Relaxed structures: Cd5Mg3S7Te

In Cd5Mg3S7Te, every Mg atom was replaced by Be or Pb. Each began in the structure of Cd5Mg3S7Te, and the atoms and the lattice relaxed within its symmetry.

Cd5Mg3S7Te (Cm), relaxed in SG4 (VASP):
{"group": "Cm", "cell": {"a": 14.343, "b": 8.289, "c": 6.703, "beta": 90.24}, "sites": [["Cd", "2a", 0.1662, 0, 0.5464], ["Cd", "4b", 0.0779, 0.2675, 0.9946], ["Cd", "4b", 0.4148, 0.2529, 0.4936], ["Mg", "2a", 0.1676, 0.5, 0.4957], ["Mg", "2a", 0.3322, 0.5, 0.9933], ["Mg", "2a", 0.3491, 0, 0.9919], ["S", "2a", 0.1726, 0.5, 0.1297], ["S", "2a", 0.3292, 0.5, 0.625], ["S", "2a", 0.3386, 0, 0.6306], ["S", "4b", 0.0822, 0.2624, 0.6177], ["S", "4b", 0.4118, 0.2539, 0.1149], ["Te", "2a", 0.1709, 0, 0.1298]]}

Cd5Be3S7Te (Cm), relaxed in PBEsol (VASP):
{"group": "Cm", "cell": {"a": 13.733, "b": 7.739, "c": 6.37, "beta": 90.64}, "sites": [["Be", "2a", 0.1555, 0.5, 0.0074], ["Be", "2a", 0.1737, 0, 0.0048], ["Be", "2a", 0.3271, 0, 0.5014], ["Cd", "2a", 0.3299, 0.5, 0.4532], ["Cd", "4b", 0.0888, 0.2426, 0.5114], ["Cd", "4b", 0.4224, 0.2181, 0.0075], ["S", "2a", 0.1577, 0.5, 0.3306], ["S", "2a", 0.1869, 0, 0.3427], ["S", "2a", 0.3069, 0, 0.8361], ["S", "4b", 0.0991, 0.2485, 0.9068], ["S", "4b", 0.4113, 0.2143, 0.4018], ["Te", "2a", 0.3191, 0.5, 0.8846]]}

Cd5Be3S7Te (Cm), relaxed in r2SCAN (VASP):
{"group": "Cm", "cell": {"a": 13.862, "b": 7.817, "c": 6.416, "beta": 90.66}, "sites": [["Be", "2a", 0.1558, 0.5, 0.0093], ["Be", "2a", 0.1747, 0, 0.0051], ["Be", "2a", 0.3275, 0, 0.5008], ["Cd", "2a", 0.3298, 0.5, 0.4534], ["Cd", "4b", 0.0888, 0.2426, 0.5107], ["Cd", "4b", 0.4221, 0.219, 0.0068], ["S", "2a", 0.1577, 0.5, 0.3311], ["S", "2a", 0.187, 0, 0.3422], ["S", "2a", 0.3071, 0, 0.8364], ["S", "4b", 0.0988, 0.2489, 0.9069], ["S", "4b", 0.411, 0.2144, 0.402], ["Te", "2a", 0.319, 0.5, 0.8851]]}

Cd5Pb3S7Te (Cm), relaxed in PBEsol (VASP):
{"group": "Cm", "cell": {"a": 13.865, "b": 8.552, "c": 7.362, "beta": 94.79}, "sites": [["Cd", "2a", 0.1435, 0, 0.4757], ["Cd", "4b", 0.1059, 0.2579, 0.0121], ["Cd", "4b", 0.3886, 0.2581, 0.4932], ["Pb", "2a", 0.1167, 0.5, 0.5406], ["Pb", "2a", 0.3848, 0.5, 0.049], ["Pb", "2a", 0.3957, 0, 0.0326], ["S", "2a", 0.1928, 0.5, 0.9235], ["S", "2a", 0.2916, 0.5, 0.4069], ["S", "2a", 0.3141, 0, 0.3861], ["S", "4b", 0.0512, 0.2327, 0.3351], ["S", "4b", 0.439, 0.257, 0.8291], ["Te", "2a", 0.1916, 0, 0.8627]]}

Cd5Pb3S7Te (Cm), relaxed in r2SCAN (VASP):
{"group": "Cm", "cell": {"a": 14.044, "b": 8.643, "c": 7.481, "beta": 94.31}, "sites": [["Cd", "2a", 0.1463, 0, 0.4722], ["Cd", "4b", 0.1027, 0.2569, 0.0124], ["Cd", "4b", 0.3923, 0.2574, 0.4945], ["Pb", "2a", 0.1214, 0.5, 0.538], ["Pb", "2a", 0.3787, 0.5, 0.0415], ["Pb", "2a", 0.3895, 0, 0.0267], ["S", "2a", 0.1891, 0.5, 0.9258], ["S", "2a", 0.2961, 0.5, 0.4125], ["S", "2a", 0.3173, 0, 0.3909], ["S", "4b", 0.0543, 0.2333, 0.3374], ["S", "4b", 0.4376, 0.2564, 0.8297], ["Te", "2a", 0.1879, 0, 0.8603]]}

Cd5Pb3S7Te (Cm), relaxed in SG4 (VASP):
{"group": "Cm", "cell": {"a": 13.784, "b": 8.523, "c": 7.325, "beta": 94.57}, "sites": [["Cd", "2a", 0.1407, 0, 0.4766], ["Cd", "4b", 0.1103, 0.258, 0.0145], ["Cd", "4b", 0.3836, 0.2597, 0.4941], ["Pb", "2a", 0.1097, 0.5, 0.5451], ["Pb", "2a", 0.3893, 0.5, 0.0515], ["Pb", "2a", 0.4013, 0, 0.0347], ["S", "2a", 0.1964, 0.5, 0.9204], ["S", "2a", 0.2854, 0.5, 0.4047], ["S", "2a", 0.3121, 0, 0.3826], ["S", "4b", 0.0481, 0.2325, 0.3331], ["S", "4b", 0.4426, 0.2577, 0.8271], ["Te", "2a", 0.196, 0, 0.8626]]}
